Computed properties of Mo2VReS8 (P-6m2)

The starting structure is that of MoS2 (P6_3/mmc), with 1/4 of the Mo replaced by Re and 1/4 of the Mo replaced by V in one ordered arrangement.

Method
The DFT code relaxed the cell in PBE+D3(BJ), with the DFT code's soft PAW datasets, plane waves to 420 eV, Gaussian smearing of 0.1 eV. That geometry also served for the hybrid HSE06 and r2SCAN+rVV10.

Computing times, on virtual CPUs of a shared Intel Xeon (Granite Rapids) server
Method | k-points | One run
PBE+D3(BJ) | 12×12×2 | 1.7 min on 4 CPUs
r2SCAN+rVV10 | 12×12×2 | 4.5 min on 2 CPUs
HSE06 | 7×7×1 | 4.1 min on 4 CPUs
One run is the wall time to compute the 12-atom cell from scratch, at fixed geometry with those k-points, plus any analysis of its bands, orbitals and charges, which differs between methods.

A machine-learned potential finds that this structure, once disturbed, distorts and gains at least 10 meV per atom. The density of states is a broadened average over interpolated bands, and can be 20% or more from the value at the Fermi level itself. The formation energy's elemental references include the S8 molecule. The spins were started parallel, and another order may lie lower.

Structure
The crystal is hexagonal, P-6m2 (No. 187), with a = 3.151 Å, c = 23.694 Å. Its sites are S 2i (2/3, 1/3, 0.1846), 2h (1/3, 2/3, 0.0653), 2i (2/3, 1/3, 0.3168), 2h (1/3, 2/3, 0.4377); V 1f (2/3, 1/3, 1/2); Mo 2h (1/3, 2/3, 0.2506); Re 1e (2/3, 1/3, 0).

Properties
Property | PBE+D3(BJ) | HSE06 | r2SCAN+rVV10
Formation energy (eV/atom) | −0.860 | n/a | n/a
Spin moment per atom (μB) | 0.10 | 0.16 | 0.13
Volume per atom (Å³) | 16.98 | n/a | n/a
Density of states within 0.4 eV of E_F (states/eV per atom) | 0.36 | n/a | 0.26

It has no band gap in PBE+D3(BJ), and the states at the Fermi level are mainly Re d and V d.